Relaxed structures: Nb4Co7Cu

A uniaxial stress strained Nb4Co7Cu along [001]. Positive strain is tensile. The atoms and the rest of the lattice relaxed, so that the only stress is the imposed one.

Nb4Co7Cu (P2/m), +0.5% uniaxial strain along [001], relaxed in PBE (VASP):
{"group": "P2/m", "cell": {"a": 4.742, "b": 4.786, "c": 6.779, "beta": 90.69}, "sites": [["Co", "1a", 0, 0, 0], ["Co", "1d", 0.5, 0, 0], ["Co", "1f", 0, 0.5, 0.5], ["Co", "4o", 0.2454, 0.2487, 0.2479], ["Cu", "1h", 0.5, 0.5, 0.5], ["Nb", "2m", 0.2478, 0, 0.6303], ["Nb", "2n", 0.2475, 0.5, 0.878]]}

Nb4Co7Cu (P2/m), +1% uniaxial strain along [001], relaxed in PBE (VASP):
{"group": "P2/m", "cell": {"a": 4.734, "b": 4.779, "c": 6.813, "beta": 90.68}, "sites": [["Co", "1a", 0, 0, 0], ["Co", "1d", 0.5, 0, 0], ["Co", "1f", 0, 0.5, 0.5], ["Co", "4o", 0.2452, 0.2488, 0.2478], ["Cu", "1h", 0.5, 0.5, 0.5], ["Nb", "2m", 0.2477, 0, 0.6305], ["Nb", "2n", 0.2476, 0.5, 0.8781]]}

Nb4Co7Cu (P2/m), +1.5% uniaxial strain along [001], relaxed in PBE (VASP):
{"group": "P2/m", "cell": {"a": 4.726, "b": 4.772, "c": 6.847, "beta": 90.67}, "sites": [["Co", "1a", 0, 0, 0], ["Co", "1d", 0.5, 0, 0], ["Co", "1f", 0, 0.5, 0.5], ["Co", "4o", 0.2451, 0.2489, 0.2477], ["Cu", "1h", 0.5, 0.5, 0.5], ["Nb", "2m", 0.2475, 0, 0.6306], ["Nb", "2n", 0.2476, 0.5, 0.8781]]}

Nb4Co7Cu (P2/m), +1.5% uniaxial strain along [001], other dimensions held, relaxed in PBE (VASP):
{"group": "P2/m", "cell": {"a": 4.75, "b": 4.793, "c": 6.847, "beta": 90.71}, "sites": [["Co", "1a", 0, 0, 0], ["Co", "1d", 0.5, 0, 0], ["Co", "1f", 0, 0.5, 0.5], ["Co", "4o", 0.2449, 0.2488, 0.2477], ["Cu", "1h", 0.5, 0.5, 0.5], ["Nb", "2m", 0.2475, 0, 0.6307], ["Nb", "2n", 0.2474, 0.5, 0.8782]]}
